Relaxed structures: MgTa2O6

In MgTa2O6, one Ta atom in 8 was replaced by Ti, Nb or Hf. All runs used one cell of 36 atoms, in which the atoms and the lattice relaxed.

Ti substituting for Ta in MgTa2O6 (P42/mnm), 1 in 8, relaxed in PBEsol (VASP):
36
Lattice="-4.7232 4.7232 0 -4.7138 -4.7138 0 4.7185 -0.0047 9.1608" pbc="T T T"
O -3.256 -3.256 0.001
O -1.458 -1.458 0.001
Mg -4.719 0.005 0.004
Ta -2.362 2.362 1.448
Ta -2.357 -2.357 1.546
O -3.757 -0.957 1.605
O -5.68 0.966 1.605
O -0.954 0.954 1.608
O -3.769 3.769 1.608
O -3.31 -3.31 2.988
O -6.118 -1.395 2.952
O -1.404 -1.404 2.988
Ta 0 0 3.045
O -3.319 1.404 2.952
Ta -4.718 0.005 3.073
Mg -2.362 2.362 4.542
Mg -2.357 -2.357 4.638
O -3.818 -0.896 4.583
O 0.9 -0.9 4.583
O -5.619 0.905 4.583
O -0.9 0.9 4.583
Ta 0 0 6.125
O -1.4 -1.4 6.223
Ta -4.719 0.005 6.165
O -3.309 1.414 6.177
O 1.4 1.4 6.223
O -1.414 3.309 6.177
O -0.961 -3.753 7.542
O -3.753 -0.961 7.542
Ti -2.357 -2.357 7.611
O 0.962 -0.962 7.56
O -0.962 0.962 7.56
Ta -2.362 2.362 7.624
O -1.46 -1.46 9.138
O 1.46 1.46 9.138
Mg -4.719 0.005 9.154

Nb substituting for Ta in MgTa2O6 (P42/mnm), 1 in 8, relaxed in PBEsol (VASP):
36
Lattice="-4.7277 4.7277 0 -4.7279 -4.7279 0 4.7278 0.0001 9.1768" pbc="T T T"
O -3.263 -3.263 0
O -1.465 -1.465 0
Mg -4.728 0 0
Mg 0 0 0
Ta -2.364 -2.364 1.54
Ta -2.364 2.364 1.534
O -3.771 -0.957 1.609
O -5.685 0.957 1.609
O -0.957 0.957 1.611
O -3.771 3.771 1.611
O -3.321 -3.321 2.978
O -6.135 -1.407 2.976
O -1.407 -1.407 2.978
Ta -4.728 0 3.049
Ta 0 0 3.049
O -3.321 1.407 2.976
Mg -2.364 -2.364 4.592
O -3.829 -0.899 4.588
O 0.898 -0.898 4.59
O -5.627 0.899 4.588
O -0.898 0.898 4.59
Mg -2.364 2.364 4.586
Ta -4.728 0 6.129
Ta 0 0 6.13
O -1.408 -1.408 6.205
O -3.321 1.407 6.2
O 1.408 1.408 6.205
O -1.407 3.321 6.2
O -0.958 -3.77 7.564
Nb -2.364 -2.364 7.635
O -3.77 -0.958 7.564
O 0.957 -0.957 7.567
O -0.957 0.957 7.567
Ta -2.364 2.364 7.637
O -1.467 -1.467 9.174
O 1.467 1.467 9.174
